Relaxed structures from a DFT study of interstitial N in Si (Fd-3m); neutral

They can include metastable forms, forms that only their symmetry keeps from distorting, and reference structures, such as a clean host or a free molecule. Many lattices were held, and may come from another functional.

A supercell with the defect (1 N and 64 Si atoms, net moment 1 μB), relaxed in r2SCAN:
65
Lattice="0 0 10.8796 0 -10.8796 0 10.8796 0 0" pbc="T T T"
Si 3.406 -7.476 0.67
Si 0.689 -4.75 0.659
Si 6.116 -4.765 0.67
Si 3.391 -2.048 0.659
Si 0.715 -10.155 0.759
Si 6.087 -10.234 0.752
Si 8.875 -7.446 0.752
Si 8.796 -2.074 0.759
Si 4.747 -8.832 2.045
Si 2.051 -6.102 2.026
Si 7.473 -6.106 2.045
Si 4.742 -3.411 2.026
Si 10.212 -3.415 2.042
Si 2.055 -0.692 2.042
Si 10.235 -8.797 2.112
Si 7.437 -0.714 2.112
Si 3.407 -10.205 3.377
Si 8.84 -10.199 3.4
Si 6.11 -7.47 3.394
Si 0.72 -7.435 3.437
Si 3.398 -4.757 3.411
Si 8.846 -4.766 3.377
Si 6.076 -2.079 3.438
Si 0.689 -2.049 3.395
Si 2.107 -8.822 4.733
Si 7.473 -8.832 4.738
Si 7.463 -3.467 4.733
Si 10.205 -0.685 4.739
Si 4.76 -6.119 4.772
Si 10.217 -6.061 4.757
Si 2.038 -3.397 4.777
Si 4.702 -0.697 4.757
Si 0.745 -10.188 6.03
Si 8.829 -2.104 6.03
Si 6.064 -10.19 6.05
Si 8.831 -7.423 6.05
Si 3.428 -7.48 6.151
Si 6.121 -4.787 6.151
Si 0.676 -4.722 6.164
Si 3.363 -2.035 6.164
Si 10.297 -8.744 7.281
Si 7.384 -0.777 7.281
Si 4.795 -8.854 7.506
Si 7.495 -6.154 7.506
Si 2.044 -6.116 7.491
Si 4.757 -3.403 7.492
Si 10.172 -3.349 7.507
Si 1.99 -0.651 7.507
Si 9.074 -10.433 8.21
Si 3.4 -10.2 8.844
Si 0.674 -7.488 8.837
Si 8.841 -4.759 8.844
Si 6.129 -2.033 8.837
Si 6.274 -7.633 8.891
Si 3.411 -4.77 8.857
Si 0.505 -1.864 8.899
N 8.826 -10.186 9.897
Si 2.038 -8.842 10.201
Si 4.826 -6.185 10.184
Si 10.197 -6.123 10.2
Si 7.482 -3.397 10.202
Si 1.987 -3.347 10.166
Si 4.764 -0.677 10.2
Si 7.637 -8.997 10.419
Si 10.022 -0.502 10.443

A supercell with the defect (1 N and 216 Si atoms, net moment 1 μB), relaxed in r2SCAN:
217
Lattice="0 0 16.3194 0 -16.3194 0 16.3194 0 0" pbc="T T T"
Si 6.119 -15.64 0.674
Si 3.394 -12.915 0.677
Si 8.858 -12.931 0.676
Si 0.684 -10.204 0.676
Si 6.125 -10.2 0.676
Si 11.571 -10.218 0.676
Si 3.401 -7.475 0.675
Si 8.84 -7.485 0.676
Si 14.28 -7.479 0.674
Si 6.115 -4.761 0.675
Si 11.555 -4.754 0.677
Si 0.673 -4.74 0.672
Si 3.38 -2.033 0.672
Si 8.844 -2.044 0.676
Si 11.527 -15.672 0.764
Si 0.721 -15.598 0.778
Si 14.313 -12.887 0.764
Si 14.238 -2.081 0.779
Si 4.759 -14.277 2.033
Si 2.044 -11.553 2.047
Si 7.49 -11.561 2.027
Si 10.201 -8.85 2.027
Si 4.765 -8.834 2.034
Si 15.641 -8.839 2.034
Si 2.038 -6.108 2.025
Si 7.474 -6.125 2.034
Si 12.917 -6.119 2.034
Si 4.748 -3.398 2.025
Si 10.193 -3.404 2.047
Si 7.479 -0.681 2.034
Si 10.181 -14.278 2.075
Si 15.668 -14.244 2.121
Si 12.918 -11.541 2.075
Si 15.644 -3.422 2.078
Si 2.062 -0.684 2.078
Si 12.884 -0.708 2.121
Si 3.415 -15.632 3.415
Si 8.826 -15.648 3.413
Si 14.28 -15.639 3.425
Si 6.125 -12.918 3.387
Si 11.557 -12.917 3.415
Si 3.408 -10.191 3.397
Si 8.84 -10.2 3.394
Si 14.288 -10.186 3.413
Si 0.683 -7.473 3.386
Si 6.12 -7.48 3.401
Si 11.558 -7.485 3.387
Si 3.4 -4.76 3.393
Si 8.831 -4.768 3.397
Si 14.272 -4.775 3.415
Si 0.683 -2.043 3.416
Si 6.113 -2.043 3.386
Si 0.707 -12.889 3.452
Si 11.53 -2.066 3.452
Si 2.062 -14.272 4.782
Si 7.474 -14.278 4.756
Si 12.916 -14.276 4.773
Si 4.77 -11.554 4.752
Si 10.194 -11.554 4.763
Si 15.645 -11.534 4.784
Si 2.044 -8.827 4.752
Si 7.481 -8.841 4.759
Si 12.918 -8.834 4.756
Si 4.757 -6.117 4.759
Si 10.194 -6.13 4.752
Si 15.64 -6.127 4.759
Si 2.046 -3.406 4.764
Si 7.466 -3.404 4.752
Si 12.912 -3.422 4.782
Si 4.767 -0.681 4.759
Si 10.174 -0.686 4.784
Si 15.642 -0.682 4.773
Si 0.689 -15.638 6.122
Si 6.123 -15.64 6.108
Si 11.55 -15.641 6.122
Si 3.424 -12.91 6.128
Si 8.832 -12.917 6.115
Si 14.281 -12.91 6.122
Si 0.69 -10.173 6.128
Si 6.124 -10.199 6.122
Si 11.557 -10.192 6.115
Si 3.4 -7.474 6.122
Si 8.839 -7.483 6.122
Si 14.28 -7.483 6.108
Si 0.684 -4.767 6.116
Si 6.115 -4.76 6.122
Si 11.55 -4.784 6.127
Si 8.813 -2.05 6.128
Si 3.407 -2.044 6.116
Si 14.278 -2.049 6.121
Si 4.791 -14.274 7.473
Si 10.187 -14.277 7.473
Si 15.646 -14.272 7.47
Si 7.482 -11.558 7.485
Si 2.056 -11.54 7.47
Si 12.917 -11.547 7.473
Si 4.762 -8.836 7.48
Si 10.198 -8.841 7.485
Si 15.645 -8.81 7.479
Si 12.914 -6.151 7.473
Si 2.04 -6.116 7.488
Si 7.476 -6.122 7.48
Si 4.756 -3.4 7.488
Si 10.18 -3.416 7.47
Si 15.641 -3.41 7.473
Si 2.05 -0.681 7.473
Si 7.45 -0.685 7.478
Si 12.912 -0.686 7.47
Si 3.436 -15.642 8.807
Si 8.811 -15.64 8.813
Si 14.28 -15.64 8.813
Si 0.695 -12.904 8.811
Si 11.551 -12.911 8.821
Si 3.408 -10.191 8.848
Si 8.843 -10.202 8.846
Si 14.28 -10.17 8.813
Si 6.119 -7.479 8.843
Si 3.395 -4.755 8.849
Si 8.832 -4.768 8.847
Si 14.282 -4.796 8.807
Si 11.544 -2.055 8.811
Si 0.686 -2.046 8.824
Si 6.134 -12.918 8.854
Si 0.682 -7.464 8.858
Si 11.559 -7.494 8.854
Si 6.104 -2.041 8.858
Si 2.093 -14.261 10.129
Si 15.654 -11.517 10.144
Si 12.901 -3.453 10.129
Si 10.157 -0.695 10.144
Si 7.492 -14.283 10.216
Si 12.915 -14.275 10.159
Si 4.769 -11.553 10.207
Si 10.204 -11.564 10.206
Si 12.923 -8.851 10.216
Si 2.045 -8.831 10.208
Si 7.48 -8.84 10.202
Si 4.757 -6.117 10.203
Si 10.194 -6.129 10.207
Si 15.637 -6.104 10.22
Si 2.032 -3.392 10.21
Si 7.471 -3.405 10.208
Si 4.744 -0.677 10.22
Si 15.64 -0.68 10.165
Si 0.743 -15.622 11.451
Si 11.503 -15.637 11.464
Si 14.278 -12.863 11.464
Si 14.262 -2.103 11.451
Si 6.119 -15.639 11.567
Si 3.405 -12.919 11.553
Si 8.867 -12.93 11.58
Si 0.681 -10.196 11.557
Si 6.131 -10.199 11.569
Si 11.571 -10.227 11.58
Si 3.398 -7.467 11.57
Si 8.839 -7.491 11.569
Si 14.28 -7.479 11.567
Si 6.107 -4.758 11.57
Si 11.559 -4.765 11.553
Si 0.664 -4.724 11.589
Si 3.364 -2.023 11.589
Si 8.836 -2.041 11.557
Si 15.736 -14.178 12.707
Si 12.818 -0.777 12.707
Si 4.757 -14.277 12.924
Si 10.24 -14.305 12.931
Si 2.035 -11.565 12.918
Si 7.495 -11.567 12.926
Si 12.945 -11.6 12.931
Si 10.207 -8.855 12.926
Si 4.761 -8.836 12.922
Si 15.642 -8.84 12.924
Si 2.031 -6.1 12.928
Si 7.476 -6.121 12.922
Si 12.917 -6.117 12.924
Si 4.74 -3.39 12.927
Si 10.205 -3.395 12.919
Si 15.6 -3.344 12.933
Si 7.481 -0.682 12.924
Si 1.984 -0.641 12.933
Si 14.496 -15.856 13.634
Si 3.39 -15.635 14.279
Si 8.85 -15.645 14.28
Si 11.736 -13.096 14.313
Si 0.668 -12.932 14.274
Si 6.124 -12.92 14.281
Si 8.895 -10.255 14.292
Si 3.399 -10.201 14.275
Si 14.285 -10.209 14.279
Si 0.679 -7.474 14.282
Si 6.123 -7.483 14.285
Si 11.561 -7.484 14.281
Si 8.841 -4.759 14.275
Si 3.35 -4.71 14.296
Si 14.275 -4.749 14.28
Si 6.114 -2.039 14.282
Si 11.572 -2.028 14.274
Si 0.476 -1.836 14.322
N 14.278 -15.639 15.331
Si 2.03 -14.283 15.645
Si 7.486 -14.283 15.638
Si 10.298 -11.658 15.628
Si 4.76 -11.558 15.638
Si 15.635 -11.571 15.645
Si 7.504 -8.864 15.633
Si 2.041 -8.838 15.637
Si 12.923 -8.846 15.637
Si 4.74 -6.1 15.632
Si 10.198 -6.12 15.638
Si 15.636 -6.11 15.639
Si 7.478 -3.401 15.637
Si 12.923 -3.389 15.645
Si 1.942 -3.302 15.621
Si 4.75 -0.677 15.638
Si 10.211 -0.675 15.645
Si 13.087 -14.447 15.858
Si 15.466 -0.507 15.904

A supercell with the defect (1 N and 64 Si atoms, net moment 1 μB), relaxed in HSE06 with r2SCAN's correction to the forces for the k-mesh:
65
Lattice="0 0 10.8634 0 -10.8634 0 10.8634 0 0" pbc="T T T"
Si 6.082 -10.221 0.744
Si 3.401 -7.464 0.666
Si 8.863 -7.44 0.744
Si 6.106 -4.759 0.666
Si 0.688 -4.742 0.655
Si 3.384 -2.046 0.655
Si 0.716 -10.138 0.76
Si 8.78 -2.073 0.76
Si 4.741 -8.818 2.037
Si 2.046 -6.089 2.022
Si 7.46 -6.099 2.037
Si 4.732 -3.404 2.022
Si 10.196 -3.409 2.04
Si 2.051 -0.69 2.04
Si 10.218 -8.78 2.111
Si 7.422 -0.712 2.111
Si 3.404 -10.189 3.366
Si 8.827 -10.184 3.393
Si 6.102 -7.46 3.386
Si 0.72 -7.422 3.432
Si 8.831 -4.762 3.366
Si 3.392 -4.75 3.404
Si 6.064 -2.078 3.432
Si 0.687 -2.045 3.39
Si 2.106 -8.806 4.723
Si 7.46 -8.817 4.731
Si 7.449 -3.463 4.723
Si 10.186 -0.681 4.734
Si 4.751 -6.109 4.764
Si 10.2 -6.048 4.75
Si 2.032 -3.389 4.771
Si 4.69 -0.694 4.75
Si 0.744 -10.17 6.016
Si 6.052 -10.174 6.037
Si 8.816 -7.41 6.037
Si 8.812 -2.102 6.016
Si 3.423 -7.468 6.139
Si 6.111 -4.781 6.14
Si 0.673 -4.713 6.155
Si 3.355 -2.031 6.155
Si 10.283 -8.724 7.266
Si 7.366 -0.777 7.266
Si 4.785 -8.838 7.496
Si 2.038 -6.104 7.479
Si 7.48 -6.143 7.496
Si 4.747 -3.396 7.479
Si 10.151 -3.338 7.496
Si 1.981 -0.645 7.496
Si 9.069 -10.427 8.18
Si 3.394 -10.185 8.829
Si 0.673 -7.476 8.821
Si 3.404 -4.761 8.842
Si 8.827 -4.752 8.829
Si 6.118 -2.031 8.821
Si 6.267 -7.625 8.877
Si 0.495 -1.853 8.881
N 8.82 -10.178 9.864
Si 1.977 -3.335 10.146
Si 2.033 -8.826 10.186
Si 4.816 -6.174 10.166
Si 10.181 -6.112 10.184
Si 7.468 -3.391 10.186
Si 4.754 -0.675 10.184
Si 7.634 -8.992 10.394
Si 10.005 -0.5 10.437

A supercell with the defect (1 N and 64 Si atoms, net moment 1 μB), relaxed in PBEsol with r2SCAN's correction to the forces for the k-mesh:
65
Lattice="0 0 10.8716 0 -10.8716 0 10.8716 0 0" pbc="T T T"
Si 0.69 -4.74 0.648
Si 3.382 -2.048 0.648
Si 6.086 -10.228 0.74
Si 3.404 -7.468 0.666
Si 8.869 -7.444 0.74
Si 6.109 -4.763 0.666
Si 0.726 -10.141 0.77
Si 8.782 -2.085 0.77
Si 4.746 -8.822 2.037
Si 2.047 -6.09 2.018
Si 7.463 -6.105 2.037
Si 4.731 -3.406 2.018
Si 10.207 -3.417 2.047
Si 2.059 -0.695 2.047
Si 10.225 -8.783 2.113
Si 7.424 -0.712 2.113
Si 3.415 -10.2 3.37
Si 8.835 -10.193 3.393
Si 6.105 -7.464 3.389
Si 0.721 -7.421 3.433
Si 3.393 -4.752 3.405
Si 8.841 -4.774 3.37
Si 6.062 -2.08 3.433
Si 0.687 -2.046 3.395
Si 2.113 -8.809 4.719
Si 7.467 -8.825 4.732
Si 7.45 -3.472 4.719
Si 10.193 -0.68 4.74
Si 4.754 -6.112 4.767
Si 10.209 -6.056 4.763
Si 2.034 -3.392 4.776
Si 4.697 -0.697 4.763
Si 0.75 -10.175 6.013
Si 6.06 -10.176 6.046
Si 8.818 -7.419 6.046
Si 8.816 -2.109 6.013
Si 3.425 -7.472 6.144
Si 6.113 -4.783 6.145
Si 0.674 -4.713 6.166
Si 3.354 -2.033 6.166
Si 10.297 -8.73 7.272
Si 7.371 -0.784 7.272
Si 4.789 -8.841 7.502
Si 2.04 -6.108 7.488
Si 7.482 -6.147 7.502
Si 4.749 -3.399 7.488
Si 10.154 -3.336 7.5
Si 1.977 -0.641 7.5
Si 9.118 -10.477 8.181
Si 3.397 -10.192 8.833
Si 0.674 -7.48 8.83
Si 8.833 -4.756 8.833
Si 6.121 -2.032 8.83
Si 6.276 -7.635 8.883
Si 3.404 -4.763 8.854
Si 0.465 -1.824 8.882
N 8.832 -10.192 9.871
Si 1.965 -3.323 10.141
Si 2.036 -8.832 10.192
Si 4.823 -6.182 10.17
Si 10.187 -6.115 10.191
Si 7.473 -3.395 10.192
Si 4.756 -0.674 10.191
Si 7.639 -8.998 10.391
Si 10.012 -0.5 10.473
